Triclinic Ta2AgBr12 from first principles

This crystal was built from Ta2AgF12 (P-1) by replacing F by Br.

r2SCAN+D3(BJ): meta-GGA DFT, gave the structure
HSE06+D3(BJ): hybrid DFT, relaxed for itself
rVV10: plane-wave DFT, relaxed for itself

Computing times, on virtual CPUs of a shared AMD EPYC server
Method | k-points | One run
r2SCAN+D3(BJ) | 6×6×3 | 2.1 min on 2 CPUs
rVV10 | 6×6×3 | 1.7 min on 2 CPUs
r2SCAN | 6×6×3 | 64 s on 2 CPUs
HSE12 | 6×6×3 | 1.9 min on 8 CPUs
HSE06+D3(BJ) | 6×6×3 | 90 s on 8 CPUs
One run is the wall time to compute the 15-atom cell from scratch, at fixed geometry with those k-points, plus any analysis of its bands, orbitals and charges, which differs between methods.

The formation energy's elemental references include the Br2 molecule. HSE06+D3(BJ): In tests on layered crystals, this functional made a layer's own lattice about 1% too small, and put the layers about 3% too close. HSE06+D3(BJ) tends to make a metal's bands too wide and its moments too large, so a GGA is often nearer to measurement. The density of states is a broadened average over interpolated bands, and can be 20% or more from the value at the Fermi level itself.

data_Ta2AgBr12
_symmetry_space_group_name_H-M 'P-1'
_symmetry_Int_Tables_number 2
_cell_length_a 6.587
_cell_length_b 6.942
_cell_length_c 11.351
_cell_angle_alpha 74.72
_cell_angle_beta 87.36
_cell_angle_gamma 63.79
loop_
_atom_site_label
_atom_site_fract_x
_atom_site_fract_y
_atom_site_fract_z
Br1 0.1798 0.254 0.2756
Br2 0.2144 0.2552 0.9501
Br3 0.2031 0.2561 0.6332
Br4 0.7078 0.2623 0.1251
Br5 0.7153 0.2442 0.4477
Br6 0.3437 0.7107 0.2213
Ag1 0 0 0
Ta1 0.2287 0.5116 0.7349

At 0 K, r2SCAN+D3(BJ) finds no imaginary vibration at the zone centre.

Property | Method and value
Formation energy (eV/atom) | r2SCAN+D3(BJ) gives −1.098, HSE06+D3(BJ) gives −1.012, rVV10 gives −1.065
Volume per atom (Å³) | r2SCAN+D3(BJ) gives 29.85, HSE06+D3(BJ) gives 28.78, rVV10 gives 29.90
Bulk modulus (GPa) | rVV10 gives 19
Density of states within 0.4 eV of E_F (states/eV per atom) | r2SCAN+D3(BJ) gives 0.29, HSE06+D3(BJ) gives 0.20, rVV10 gives 0.43

It has no band gap in r2SCAN+D3(BJ), and the states at the Fermi level are mainly Br p. It has none in HSE12 or HSE06+D3(BJ) either.